Computed properties of In2BiTe (R-3m)

The starting structure is a calculated one from the Alexandria database (agm001948817).

How was it computed?
VASP relaxed the cell in r2SCAN, with PBE PAW potentials (In_d, Te, Bi_d), a 450 eV cutoff, Gaussian smearing of 0.1 eV. A copy was also relaxed with the hybrid HSE06 (VASP) and PBEsol (VASP).

Computing times, on virtual CPUs of a shared Intel Xeon server
Method | k-points | One run
r2SCAN (VASP) | 9×9×9 | 3.4 min on 1 CPU
PBEsol (VASP) | 9×9×9 | 82 s on 1 CPU
r2SCAN+D4 (VASP) | 9×9×9 | 3.9 min on 2 CPUs
rMS-RPBEl (VASP) | 9×9×9 | 3.1 min on 2 CPUs
HSEsol (VASP) | 8×8×8 | 15 min on 16 CPUs
HSE06 (VASP) | 8×8×8 | 21 min on 16 CPUs
One run is the wall time to compute the 4-atom cell from scratch, at fixed geometry with those k-points, plus any analysis of its bands, orbitals and charges, which differs between methods. HSEsol (VASP) takes its exact exchange from every second k-point along each axis. HSE06 (VASP) takes its exact exchange from every second k-point along each axis.

r2SCAN: This metal's shear constants change too much with the k-mesh or smearing to give. HSE06 tends to make a metal's bands too wide and its moments too large, so a GGA is often nearer to measurement. The density of states is a broadened average over interpolated bands, and can be 20% or more from the value at the Fermi level itself.

Where are the atoms?
The crystal is trigonal (R-3m). Its primitive cell in JSON:
{"lattice_angstrom": [[-2.1892, 3.7919, 0.0], [2.1892, 3.7919, 0.0], [-2.1892, -1.264, -7.3251]], "species": ["In", "In", "Te", "Bi"], "fractional": [[0.2511, 0.4977, 0.2466], [0.7489, 0.5023, 0.7534], [0.5, 0.0, 0.5], [0.0, 0.0, 0.0]]}

What is known of its stability?
At 0 K, PBEsol finds no imaginary vibration at the zone centre, though the machine-learned potential MACE-MPA-0 finds a vibration that is very soft or unstable.

What does the calculation predict?
Formation energy (eV/atom): r2SCAN gives −0.185, HSE06 gives −0.152, PBEsol gives −0.114
Volume per atom (Å³): r2SCAN gives 30.40, HSE06 gives 29.94, PBEsol gives 29.46
Bulk modulus (GPa): r2SCAN gives 47, PBEsol gives 49
Density of states at E_F (states/eV per atom): r2SCAN gives 0.35, HSE06 gives 0.30, PBEsol gives 0.38
Highest phonon at Γ (cm⁻¹): PBEsol gives 112

It has no band gap in r2SCAN. It has none in HSEsol or HSE06 either.